Computed properties of Co3Ag3Sn2 (Pmm2)

Co3Ag3Sn2 was built from Ni3Ag3Sn2 (Pmm2; itself made from Ag3Sn by substitution) by replacing Ni by Co.

PBE: plane-wave DFT (VASP), gave the structure
PET-OMat-S: machine-learned potential, relaxed for itself
SCAN: meta-GGA DFT (VASP), at the PBE geometry

Computing times, on virtual CPUs of a shared server
Method | k-points | One run
PBE (VASP) | 8×7×7 | 3.6 min on 4 CPUs
SCAN (VASP) | 8×7×7 | 7.9 min on 16 CPUs
PET-OMat-S | n/a | under 1 s on 1 CPU
One run is the wall time to compute the 8-atom cell from scratch, at fixed geometry with those k-points, plus any analysis of its bands, orbitals and charges, which differs between methods.

The density of states is a broadened average over interpolated bands, and can be 20% or more from the value at the Fermi level itself. Bulk Co3Ag3Sn2 was computed with parallel spins. At its relaxed geometry under PBE, one antiparallel start ends about 85 meV per magnetic atom higher, and no other order was tried.

Formation energy (eV/atom): PBE gives 0.230, PET-OMat-S gives 0.231
Spin moment per atom (μB): PBE gives 0.56, SCAN gives 0.68
Volume per atom (Å³): PBE gives 16.41, PET-OMat-S gives 16.32
Density of states at E_F (states/eV per atom): PBE gives 1.05, SCAN gives 0.50

It has no band gap in PBE, and the states at the Fermi level are mainly Co d.

At 0 K, PET-OMat-S finds almost no stiffness against one strain. In PBE it is unstable against its elements.

The crystal is orthorhombic, Pmm2 (No. 25), with a = 4.482 Å, b = 5.737 Å, c = 5.105 Å. Its sites are Co 1b (0, 1/2, 0.319), 2h (1/2, 0.293, 0.174); Ag 1c (1/2, 0, 0.682), 2g (0, 0.256, 0.847); Sn 1a (0, 0, 0.314), 1d (1/2, 1/2, 0.643).